Computed properties of HfTiMoCo (F-43m)

The starting structure is a calculated one from the Alexandria database (agm001294562).

r2SCAN: meta-GGA DFT (our DFT code), gave the structure
HSE06: hybrid DFT (our DFT code), at the r2SCAN geometry
PBEsol: plane-wave DFT (our DFT code), relaxed for itself
MACE-MPA-0: machine-learned potential, relaxed for itself

Computing times, on virtual CPUs of a shared AMD EPYC server
Method | k-points | One run
r2SCAN (our DFT code) | 11×11×11 | 33 s on 1 CPU
r2SCAN (VASP) | 11×11×11 | not given
PBEsol (our DFT code) | 11×11×11 | 26 s on 1 CPU
r2SCAN (our DFT code, second run) | 11×11×11 | 25 s on 1 CPU
MS-B86bl (VASP) | 11×11×11 | not given
HSE06 (our DFT code) | 10×10×10 | 67 s on 8 CPUs
HSEsol (our DFT code) | 10×10×10 | 38 s on 8 CPUs
MACE-MPA-0 | n/a | under 1 s on 1 CPU
One run is the wall time to compute the 4-atom cell from scratch, at fixed geometry with those k-points, plus any analysis of its bands, orbitals and charges, which differs between methods.

The properties listed below are for a state with no moment on Co. The Fermi velocity is from interpolated bands, which at times puts it 10 to 20% too low. HSE06 tends to make a metal's bands too wide and its moments too large, so a GGA is often nearer to measurement. The density of states is a broadened average over interpolated bands, and can be 20% or more from the value at the Fermi level itself.

data_HfTiMoCo
_symmetry_space_group_name_H-M 'F-43m'
_symmetry_Int_Tables_number 216
_cell_length_a 6.27
_cell_length_b 6.27
_cell_length_c 6.27
_cell_angle_alpha 90
_cell_angle_beta 90
_cell_angle_gamma 90
loop_
_atom_site_label
_atom_site_fract_x
_atom_site_fract_y
_atom_site_fract_z
Ti1 0 0 0.5
Co1 0.25 0.25 0.75
Mo1 0.25 0.25 0.25
Hf1 0 0 0

At 0 K, PBEsol finds no imaginary vibration at the zone centre.

Property | r2SCAN | HSE06 | PBEsol | MACE-MPA-0
Formation energy (eV/atom) | −0.152 | n/a | −0.212 | −0.213
Volume per atom (Å³) | 15.40 | n/a | 15.06 | 15.65
Bulk modulus (GPa) | n/a | n/a | 180 | 158
Density of states at E_F (states/eV per atom) | 0.81 | 0.43 | 0.94 | n/a
Shear modulus (GPa) | n/a | n/a | 78 | 69
Debye temperature from elasticity (K) | n/a | n/a | 366 | 348
Highest phonon at Γ (cm⁻¹) | n/a | n/a | 241 | 208
Mean Fermi velocity (10⁵ m/s) | 3.4 | 5.8 | 2.9 | n/a

It has no band gap in r2SCAN. It has none in HSE06 or HSEsol either.